Relaxed structures: PbSi4C5

The amount of N in PbSi4C5 was varied, by putting it in place of one C atom (4-fold site) in cells of 40 and 10 atoms. In each cell the atoms and the lattice relaxed.

PbSi4C5 (I-4), relaxed in RPBE+D3 (VASP):
{"group": "I-4", "cell": {"a": 7.161, "c": 4.557}, "sites": [["C", "2a", 0, 0, 0], ["C", "8g", 0.1151, 0.7241, 0.5404], ["Pb", "2c", 0, 0.5, 0.25], ["Si", "8g", 0.0985, 0.1934, 0.7466]]}

PbSi4C5 (I-4), relaxed in PW91 (SIESTA):
{"group": "I-4", "cell": {"a": 7.212, "c": 4.586}, "sites": [["C", "2a", 0, 0, 0], ["C", "8g", 0.1152, 0.7243, 0.5404], ["Pb", "2c", 0, 0.5, 0.25], ["Si", "8g", 0.0985, 0.1936, 0.7468]]}

N substituting for C (4-fold site) in PbSi4C5 (I-4), 5% N, relaxed in r2SCAN (VASP):
{"group": "I-4", "cell": {"a": 10.077, "c": 9.068}, "sites": [["C", "2b", 0, 0, 0.5], ["C", "2c", 0, 0.5, 0.25], ["C", "2d", 0, 0.5, 0.75], ["C", "8g", 0.0794, 0.8056, 0.2279], ["C", "8g", 0.0795, 0.3047, 0.4801], ["C", "8g", 0.081, 0.3032, 0.9807], ["C", "8g", 0.0811, 0.8053, 0.7314], ["N", "2a", 0, 0, 0], ["Pb", "8g", 0.2484, 0.2491, 0.6255], ["Si", "8g", 0.0475, 0.146, 0.3734], ["Si", "8g", 0.0476, 0.6456, 0.1231], ["Si", "8g", 0.0483, 0.6459, 0.6241], ["Si", "8g", 0.0485, 0.1481, 0.8716]]}

N substituting for C (4-fold site) in PbSi4C5 (I-4), 5% N, relaxed in PBEsol (GPAW):
{"group": "I-4", "cell": {"a": 10.079, "c": 9.066}, "sites": [["C", "2b", 0, 0, 0.5], ["C", "2c", 0, 0.5, 0.25], ["C", "2d", 0, 0.5, 0.75], ["C", "8g", 0.0798, 0.8053, 0.2285], ["C", "8g", 0.0801, 0.3045, 0.4808], ["C", "8g", 0.0817, 0.8051, 0.732], ["C", "8g", 0.0817, 0.303, 0.9814], ["N", "2a", 0, 0, 0], ["Pb", "8g", 0.2483, 0.249, 0.6256], ["Si", "8g", 0.0475, 0.6455, 0.1233], ["Si", "8g", 0.0475, 0.146, 0.3738], ["Si", "8g", 0.0482, 0.646, 0.6244], ["Si", "8g", 0.0484, 0.148, 0.872]]}

N substituting for C (4-fold site) in PbSi4C5 (I-4), 5% N, relaxed in RPBE+D3 (VASP):
{"group": "I-4", "cell": {"a": 10.112, "c": 9.102}, "sites": [["C", "2b", 0, 0, 0.5], ["C", "2c", 0, 0.5, 0.25], ["C", "2d", 0, 0.5, 0.75], ["C", "8g", 0.0792, 0.8055, 0.2278], ["C", "8g", 0.0794, 0.3047, 0.48], ["C", "8g", 0.0809, 0.3033, 0.9806], ["C", "8g", 0.081, 0.8053, 0.7312], ["N", "2a", 0, 0, 0], ["Pb", "8g", 0.2485, 0.2492, 0.6255], ["Si", "8g", 0.0473, 0.1459, 0.3735], ["Si", "8g", 0.0474, 0.6455, 0.1232], ["Si", "8g", 0.0481, 0.6458, 0.6242], ["Si", "8g", 0.0484, 0.1481, 0.8716]]}

N substituting for C (4-fold site) in PbSi4C5 (I-4), 5% N, relaxed in PW91 (SIESTA):
{"group": "I-4", "cell": {"a": 10.191, "c": 9.156}, "sites": [["C", "2b", 0, 0, 0.5], ["C", "2c", 0, 0.5, 0.25], ["C", "2d", 0, 0.5, 0.75], ["C", "8g", 0.0791, 0.8056, 0.228], ["C", "8g", 0.0794, 0.3048, 0.4799], ["C", "8g", 0.0807, 0.3037, 0.9805], ["C", "8g", 0.0808, 0.8054, 0.7309], ["N", "2a", 0, 0, 0], ["Pb", "8g", 0.2487, 0.2493, 0.6255], ["Si", "8g", 0.0474, 0.1459, 0.3736], ["Si", "8g", 0.0475, 0.6455, 0.1234], ["Si", "8g", 0.0479, 0.6459, 0.6243], ["Si", "8g", 0.0486, 0.1485, 0.8714]]}

N substituting for C (4-fold site) in PbSi4C5 (I-4), 20% N, relaxed in r2SCAN (VASP):
{"group": "I-4", "cell": {"a": 7.123, "c": 4.514}, "sites": [["C", "8g", 0.1163, 0.729, 0.4547], ["N", "2a", 0, 0, 0], ["Pb", "2d", 0, 0.5, 0.75], ["Si", "8g", 0.0997, 0.1966, 0.2559]]}

N substituting for C (4-fold site) in PbSi4C5 (I-4), 20% N, relaxed in PBEsol (GPAW):
{"group": "I-4", "cell": {"a": 7.115, "c": 4.514}, "sites": [["C", "8g", 0.1154, 0.727, 0.458], ["N", "2a", 0, 0, 0], ["Pb", "2d", 0, 0.5, 0.75], ["Si", "8g", 0.0993, 0.1964, 0.2546]]}

N substituting for C (4-fold site) in PbSi4C5 (I-4), 20% N, relaxed in RPBE+D3 (VASP):
{"group": "I-4", "cell": {"a": 7.141, "c": 4.532}, "sites": [["C", "8g", 0.1162, 0.7286, 0.4552], ["N", "2a", 0, 0, 0], ["Pb", "2d", 0, 0.5, 0.75], ["Si", "8g", 0.0996, 0.1964, 0.2557]]}

N substituting for C (4-fold site) in PbSi4C5 (I-4), 20% N, relaxed in PW91 (SIESTA):
{"group": "I-4", "cell": {"a": 7.204, "c": 4.565}, "sites": [["C", "8g", 0.1164, 0.7292, 0.4543], ["N", "2a", 0, 0, 0], ["Pb", "2d", 0, 0.5, 0.75], ["Si", "8g", 0.0998, 0.1968, 0.2562]]}
